Magnetic moments of Rb2KMn3F9 (P63/mmc)

The starting structure is that of RbNiF3 (P63/mmc), with Ni replaced by Mn, and the Rb on one of its sites replaced by K.

VASP relaxed the atoms and the lattice in PBE+U, with PBE PAW potentials (F, K_sv, Mn_pv, Rb_sv), a 520 eV cutoff, Gaussian smearing of 0.05 eV, U = 3.9 eV on Mn d and 4×4×2 k-points along the computed cell's own vectors. r2SCAN was run once at that geometry, with no U, from the same starting spins. The spins are collinear and spin–orbit coupling is left out, so no moment has an orbital part. An atom's moment is the part within a sphere round it, so the atoms' moments needn't add up to the cell's. In a test, such moments on V to Ni lay typically 0.2 to 0.4 μB from measured ordered moments. In a test, a search of spin orders like the one below ended with antiparallel spins for three in four known antiferromagnets, and with parallel ones for seven in eight ferromagnets.

Computing times, on virtual CPUs of a shared Intel Xeon server
Method | k-points | Work | Runs | Total CPU time
PBE+U (VASP) | 4×4×2 | 1 cell of 30 atoms, relaxed | 6 | 4.2 h
r2SCAN (VASP) | 4×4×2 | 1 cell of 30 atoms, fixed geometry | 1 | 82 min
A total includes any relaxation, mostly from another method's geometry, and further runs for band edges, spin states, other properties or references, whose cells and meshes can differ.

The PBE+U formation energy is against the pure elements, each relaxed by the same method but with no U on Mn. It includes the fitted corrections of Wang et al. (2021) that the Materials Project uses: −0.462 eV for each F and −1.668 eV for each Mn. In a test on known compounds, such values lay typically 0.05 eV per atom from measured enthalpies, and over 0.18 in one case of ten. It doesn't show whether the crystal is stable against other compounds.

Property | Method and value
Net spin moment of the 30-atom cell | PBE+U gives 0.00 μB, r2SCAN gives 0.00 μB
Formation energy | PBE+U gives −3.013 eV/atom
Volume | PBE+U gives 16.50 Å³ per atom

In PBE+U the state given has antiparallel spins that cancel, and a gap at the computed k-points. Its spins started with sizes of 5 μB on Mn. The crystal was first relaxed from a start with parallel spins, and two other patterns of signs were then tried at that geometry. The lower lay 19 meV per atom of Mn below the first state, so it was relaxed in its turn and is the one given. The first had parallel spins, with a net moment of 30.00 μB for this cell. An order that wasn't tried may lie lower. The relaxation kept the symmetry of the atoms and their starting spins. Any distortions of under 0.02 Å were then averaged out.

The crystal is hexagonal (P63/mmc). Its 30-atom cell in extended XYZ format, in Å:
30
Lattice="6.1451 0 0 -3.0726 5.3218 0 0 0 15.1377" pbc="T T T"
F 0 1.74 13.891
F 1.566 4.452 13.891
F -1.566 4.452 13.891
F 4.638 0.87 6.322
F 1.507 0.87 1.246
F 3.073 3.582 6.322
F 1.507 0.87 6.322
F 0 1.74 8.815
F -1.566 4.452 8.815
F 4.638 0.87 1.246
F 3.073 3.582 1.246
F 1.566 4.452 8.815
F -1.401 2.739 11.353
F 3.073 0.156 3.784
F 1.672 2.583 3.784
F 1.401 2.739 11.353
F 0 5.165 11.353
F 4.473 2.583 3.784
K 0 0 3.784
K 0 0 11.353
Mn 3.073 1.774 2.324
Mn 0 3.548 9.892
Mn 0 3.548 12.814
Mn 3.073 1.774 5.245
Mn 0 0 0
Mn 0 0 7.569
Rb 3.073 1.774 13.602
Rb 0 3.548 6.033
Rb 0 3.548 1.536
Rb 3.073 1.774 9.105

Spin moments in μB, in the same order of atoms:
PBE+U: 0.00 0.00 0.00 0.00 0.00 0.00 0.00 0.00 0.00 0.00 0.00 0.00 0.00 0.00 0.00 0.00 0.00 0.00 0.00 0.00 4.65 −4.65 4.65 −4.65 −4.66 4.66 0.00 0.00 0.00 0.00
r2SCAN: 0.00 0.00 0.00 0.00 0.00 0.00 0.00 0.00 0.00 0.00 0.00 0.00 0.00 0.00 0.00 0.00 0.00 0.00 0.00 0.00 4.59 −4.59 4.59 −4.59 −4.59 4.59 0.00 0.00 0.00 0.00